Relaxed structures: Sc2FeCo3

In Sc2FeCo3, one Fe atom in 4 was replaced by Ni or Au. All runs used one cell of 24 atoms, in which the atoms and the lattice relaxed.

Ni substituting for Fe in Sc2FeCo3 (R-3m), 1 in 4, spin-polarized, relaxed in r2SCAN:
{"group": "R-3m", "cell": {"a": 9.881, "c": 11.787}, "sites": [["Co", "18g", 0, 0.2502, 0.5], ["Co", "18h", 0.0821, 0.1643, 0.1693], ["Fe", "9e", 0, 0.5, 0], ["Ni", "3a", 0, 0, 0], ["Sc", "6c", 0, 0, 0.3745], ["Sc", "18h", 0.002, 0.501, 0.6262]]}

Ni substituting for Fe in Sc2FeCo3 (R-3m), 1 in 4, spin-polarized, relaxed in PBEsol:
{"group": "R-3m", "cell": {"a": 9.682, "c": 11.501}, "sites": [["Co", "18g", 0, 0.2509, 0.5], ["Co", "18h", 0.0822, 0.1644, 0.1707], ["Fe", "9e", 0, 0.5, 0], ["Ni", "3a", 0, 0, 0], ["Sc", "6c", 0, 0, 0.3752], ["Sc", "18h", 0.0023, 0.5012, 0.6259]]}

Ni substituting for Fe in Sc2FeCo3 (R-3m), 1 in 4, spin-polarized, relaxed in r2SCAN+rVV10:
{"group": "R-3m", "cell": {"a": 9.842, "c": 11.76}, "sites": [["Co", "18g", 0, 0.2501, 0.5], ["Co", "18h", 0.0821, 0.1643, 0.1693], ["Fe", "9e", 0, 0.5, 0], ["Ni", "3a", 0, 0, 0], ["Sc", "6c", 0, 0, 0.3747], ["Sc", "18h", 0.0021, 0.5011, 0.6261]]}

Au substituting for Fe in Sc2FeCo3 (R-3m), 1 in 4, spin-polarized, relaxed in r2SCAN:
{"group": "R-3m", "cell": {"a": 9.871, "c": 12.138}, "sites": [["Au", "3a", 0, 0, 0], ["Co", "18g", 0, 0.2501, 0.5], ["Co", "18h", 0.0839, 0.1678, 0.1765], ["Fe", "9e", 0, 0.5, 0], ["Sc", "6c", 0, 0, 0.3787], ["Sc", "18h", 0.0022, 0.5011, 0.3756]]}

Au substituting for Fe in Sc2FeCo3 (R-3m), 1 in 4, spin-polarized, relaxed in PBEsol:
{"group": "R-3m", "cell": {"a": 9.748, "c": 11.79}, "sites": [["Au", "3a", 0, 0, 0], ["Co", "18g", 0, 0.2508, 0.5], ["Co", "18h", 0.0838, 0.1676, 0.1772], ["Fe", "9e", 0, 0.5, 0], ["Sc", "6c", 0, 0, 0.3783], ["Sc", "18h", 0.0032, 0.5016, 0.3745]]}

Au substituting for Fe in Sc2FeCo3 (R-3m), 1 in 4, spin-polarized, relaxed in r2SCAN+rVV10:
{"group": "R-3m", "cell": {"a": 9.84, "c": 12.082}, "sites": [["Au", "3a", 0, 0, 0], ["Co", "18g", 0, 0.2501, 0.5], ["Co", "18h", 0.0839, 0.1677, 0.1764], ["Fe", "9e", 0, 0.5, 0], ["Sc", "6c", 0, 0, 0.3785], ["Sc", "18h", 0.0021, 0.5011, 0.3755]]}
